Crystal record: La3Cu4Sn4 (I-43m)

This crystal was built from La3Cu4Ga4 (I-43m) by replacing Ga by Sn.

r2SCAN: meta-GGA DFT (VASP), gave the structure
PBEsol: plane-wave DFT (Quantum ESPRESSO), relaxed for itself
PET-OMat-S: machine-learned potential, relaxed for itself
LDA: plane-wave DFT (VASP), at the r2SCAN geometry

Computing times, on virtual CPUs of a shared Intel Xeon server
Method | k-points | One run
r2SCAN (VASP) | 6×6×6 | not given
PBEsol (Quantum ESPRESSO) | 6×6×6 | 6.9 min on 8 CPUs
LDA (VASP) | 6×6×6 | not given
r2SCAN+rVV10 (VASP) | 6×6×6 | not given
PET-OMat-S | n/a | under 1 s on 1 CPU
One run is the wall time to compute the 11-atom cell from scratch, at fixed geometry with those k-points, plus any analysis of its bands, orbitals and charges, which differs between methods.

A machine-learned potential finds that this structure, once disturbed, distorts and gains at least 8 meV per atom. The density of states is a broadened average over interpolated bands, and can be 20% or more from the value at the Fermi level itself.

data_La3Cu4Sn4
_symmetry_space_group_name_H-M 'I-43m'
_symmetry_Int_Tables_number 217
_cell_length_a 8.015
_cell_length_b 8.015
_cell_length_c 8.015
_cell_angle_alpha 90
_cell_angle_beta 90
_cell_angle_gamma 90
loop_
_atom_site_label
_atom_site_fract_x
_atom_site_fract_y
_atom_site_fract_z
Cu1 0.1146 0.1146 0.8854
Sn1 0.1997 0.1997 0.1997
La1 0 0 0.5

At 0 K, PET-OMat-S finds no imaginary vibration at the zone centre.

Method | Formation energy (eV/atom) | Volume per atom (Å³) | Bulk modulus (GPa) | Density of states within 0.4 eV of E_F (states/eV per atom)
r2SCAN | −0.441 | 23.41 | n/a | 0.57
PBEsol | −0.417 | 22.61 | n/a | 0.62
PET-OMat-S | −0.416 | 23.59 | 69 | n/a
LDA | n/a | n/a | n/a | 0.63

It has no band gap in r2SCAN. r2SCAN in the program GPAW has no result, as it didn't converge within the allowed steps.